InAl2NAs2 (P3m1)

The starting structure is that of AlAs (F-43m), with 1/3 of the As replaced by N and 1/3 of the Al replaced by In in one ordered arrangement.

The geometry is from r2SCAN (VASP, 520 eV cutoff) under symmetry constraints. Values from the hybrid SCAN0 (VASP) and PBEsol (Quantum ESPRESSO) follow a separate relaxation.

Computing times, on virtual CPUs of a shared Intel Xeon server
Method | k-points | One run
r2SCAN (VASP) | 8×8×3 | not given
r2SCAN (GPAW) | 8×8×3 | 2.8 min on 2 CPUs
PBEsol (Quantum ESPRESSO) | 8×8×3 | not given
SCAN (GPAW) | 8×8×3 | 3.6 min on 2 CPUs
SCAN0 (VASP) | 4×4×2 | not given
One run is the wall time to compute the 6-atom cell from scratch, at fixed geometry with those k-points, plus any analysis of its bands, orbitals and charges, which differs between methods. Semilocal runs correct the energies, forces and stresses of SCAN0 (VASP) for a coarse k-mesh, and a single run's time leaves them out.

The hardness isn't simulated, but is estimated as 0.151 times the shear modulus, by Teter's empirical rule. In tests on known covalent crystals, that was typically within 20% of the measured hardness, and at times 50% off. It leaves out the hardening of real samples by alloying, dopants and other defects. SCAN0 is a global hybrid on the meta-GGA SCAN. SCAN0 typically makes a semiconductor's gap 0.7 eV too wide.

Property | r2SCAN | SCAN0 | PBEsol
Band gap (eV) | 0.00 | 0.98 | 0.00
Formation energy (eV/atom) | −0.474 | n/a | −0.306
Volume per atom (Å³) | 20.13 | 19.60 | 20.06
Bulk modulus (GPa) | n/a | n/a | 83
Vickers hardness estimate (GPa) | n/a | n/a | 5.6
Shear modulus (GPa) | n/a | n/a | 37

It has no band gap in r2SCAN. The hybrid HSE06 in the program VASP has no result, as it failed a test of convergence.

At 0 K, PBEsol finds no imaginary vibration at the zone centre.

data_InAl2NAs2
_symmetry_space_group_name_H-M 'P3m1'
_symmetry_Int_Tables_number 156
_cell_length_a 3.859
_cell_length_b 3.859
_cell_length_c 9.369
_cell_angle_alpha 90
_cell_angle_beta 90
_cell_angle_gamma 120
loop_
_atom_site_label
_atom_site_fract_x
_atom_site_fract_y
_atom_site_fract_z
N1 0.3333 0.6667 0.4345
Al1 0 0 0.993
Al2 0.3333 0.6667 0.6337
As1 0.6667 0.3333 0.088
As2 0 0 0.7328
In1 0.6667 0.3333 0.3679

In has 1 As at 2.62 and 3 N at 2.31 Å.